Relaxed structures: C2H8MgN2O4Te2

In C2H8MgN2O4Te2 at 8 GPa, every Mg atom was replaced by Ca, Mn, Zn or Cd. Each began in the structure of C2H8MgN2O4Te2, and the atoms and the lattice relaxed at 8 GPa within its symmetry.

C2H8MgN2O4Te2 (P21/c), at 8 GPa, relaxed in r2SCAN+rVV10:
{"group": "P2_1/c", "cell": {"a": 7.308, "b": 9.386, "c": 5.964, "beta": 102.26}, "sites": [["C", "4e", 0.2984, 0.7362, 0.684], ["H", "4e", 0.0851, 0.1891, 0.3379], ["H", "4e", 0.1454, 0.0341, 0.4201], ["H", "4e", 0.2347, 0.0884, 0.7772], ["H", "4e", 0.2905, 0.1608, 0.0089], ["Mg", "2a", 0, 0, 0], ["N", "4e", 0.2035, 0.6373, 0.6328], ["O", "4e", 0.0463, 0.0887, 0.3225], ["O", "4e", 0.1784, 0.1455, 0.884], ["Te", "4e", 0.4579, 0.5914, 0.2037]]}

C2H8MgN2O4Te2 (P21/c), at 8 GPa, relaxed in rVV10:
{"group": "P2_1/c", "cell": {"a": 7.361, "b": 9.469, "c": 6.01, "beta": 102.7}, "sites": [["C", "4e", 0.2949, 0.7379, 0.6837], ["H", "4e", 0.0887, 0.1874, 0.3409], ["H", "4e", 0.1469, 0.0319, 0.4254], ["H", "4e", 0.2355, 0.092, 0.779], ["H", "4e", 0.2925, 0.1611, 0.0149], ["Mg", "2a", 0, 0, 0], ["N", "4e", 0.2024, 0.6384, 0.6278], ["O", "4e", 0.0485, 0.087, 0.3244], ["O", "4e", 0.1795, 0.1478, 0.888], ["Te", "4e", 0.4538, 0.5878, 0.201]]}

C2H8CaN2O4Te2 (P21/c), at 8 GPa, relaxed in r2SCAN+rVV10:
{"group": "P2_1/c", "cell": {"a": 6.723, "b": 10.678, "c": 5.615, "beta": 97.44}, "sites": [["C", "4e", 0.2311, 0.2496, 0.7687], ["Ca", "2a", 0, 0, 0], ["H", "4e", 0.1269, 0.6692, 0.0992], ["H", "4e", 0.154, 0.5262, 0.0453], ["H", "4e", 0.3209, 0.677, 0.7525], ["H", "4e", 0.3517, 0.6541, 0.49], ["N", "4e", 0.1248, 0.1641, 0.7708], ["O", "4e", 0.1061, 0.5848, 0.157], ["O", "4e", 0.2468, 0.672, 0.5922], ["Te", "4e", 0.4136, 0.1001, 0.3043]]}

C2H8CaN2O4Te2 (P21/c), at 8 GPa, relaxed in rVV10:
{"group": "P2_1/c", "cell": {"a": 6.74, "b": 10.787, "c": 5.639, "beta": 96.78}, "sites": [["C", "4e", 0.2371, 0.2481, 0.7706], ["Ca", "2a", 0, 0, 0], ["H", "4e", 0.1294, 0.6725, 0.1021], ["H", "4e", 0.1555, 0.5293, 0.0456], ["H", "4e", 0.3234, 0.6731, 0.7563], ["H", "4e", 0.3498, 0.6547, 0.4891], ["N", "4e", 0.1347, 0.161, 0.7768], ["O", "4e", 0.1006, 0.5878, 0.1541], ["O", "4e", 0.246, 0.672, 0.5969], ["Te", "4e", 0.4163, 0.0987, 0.3038]]}

C2H8MnN2O4Te2 (P21/c), at 8 GPa, spin-polarized, relaxed in r2SCAN+rVV10:
{"group": "P2_1/c", "cell": {"a": 7.116, "b": 9.55, "c": 6.056, "beta": 102.16}, "sites": [["C", "4e", 0.3028, 0.734, 0.6856], ["H", "4e", 0.0925, 0.1872, 0.3411], ["H", "4e", 0.145, 0.0333, 0.4241], ["H", "4e", 0.2338, 0.0963, 0.7565], ["H", "4e", 0.3038, 0.1638, 0.9873], ["Mn", "2a", 0, 0, 0], ["N", "4e", 0.2135, 0.6312, 0.6476], ["O", "4e", 0.0424, 0.0909, 0.338], ["O", "4e", 0.1855, 0.1539, 0.8669], ["Te", "4e", 0.4606, 0.5938, 0.2079]]}

C2H8MnN2O4Te2 (P21/c), at 8 GPa, spin-polarized, relaxed in rVV10:
{"group": "P2_1/c", "cell": {"a": 7.136, "b": 9.659, "c": 6.136, "beta": 103.7}, "sites": [["C", "4e", 0.3009, 0.7347, 0.6793], ["H", "4e", 0.0962, 0.1851, 0.3416], ["H", "4e", 0.1524, 0.0319, 0.4288], ["H", "4e", 0.2242, 0.1005, 0.7486], ["H", "4e", 0.3075, 0.163, 0.9837], ["Mn", "2a", 0, 0, 0], ["N", "4e", 0.2155, 0.6303, 0.6376], ["O", "4e", 0.0462, 0.0885, 0.3403], ["O", "4e", 0.1839, 0.1569, 0.8645], ["Te", "4e", 0.457, 0.591, 0.2058]]}

C2H8ZnN2O4Te2 (P21/c), at 8 GPa, relaxed in r2SCAN+rVV10:
{"group": "P2_1/c", "cell": {"a": 7.216, "b": 9.411, "c": 6.026, "beta": 103.65}, "sites": [["C", "4e", 0.2948, 0.7333, 0.6724], ["H", "4e", 0.0915, 0.1866, 0.3357], ["H", "4e", 0.1484, 0.0317, 0.4234], ["H", "4e", 0.2287, 0.0896, 0.7665], ["H", "4e", 0.2977, 0.1627, 0.9967], ["N", "4e", 0.2039, 0.6313, 0.6231], ["O", "4e", 0.0452, 0.0879, 0.3311], ["O", "4e", 0.1808, 0.1511, 0.8726], ["Te", "4e", 0.4552, 0.5935, 0.2], ["Zn", "2a", 0, 0, 0]]}

C2H8ZnN2O4Te2 (P21/c), at 8 GPa, relaxed in rVV10:
{"group": "P2_1/c", "cell": {"a": 7.244, "b": 9.523, "c": 6.081, "beta": 103.77}, "sites": [["C", "4e", 0.2932, 0.7339, 0.6719], ["H", "4e", 0.0957, 0.1852, 0.3381], ["H", "4e", 0.1495, 0.0303, 0.428], ["H", "4e", 0.23, 0.0934, 0.7638], ["H", "4e", 0.3017, 0.1631, 0.9971], ["N", "4e", 0.2039, 0.6318, 0.6193], ["O", "4e", 0.0463, 0.0873, 0.3351], ["O", "4e", 0.1836, 0.1539, 0.8724], ["Te", "4e", 0.4535, 0.5916, 0.1983], ["Zn", "2a", 0, 0, 0]]}
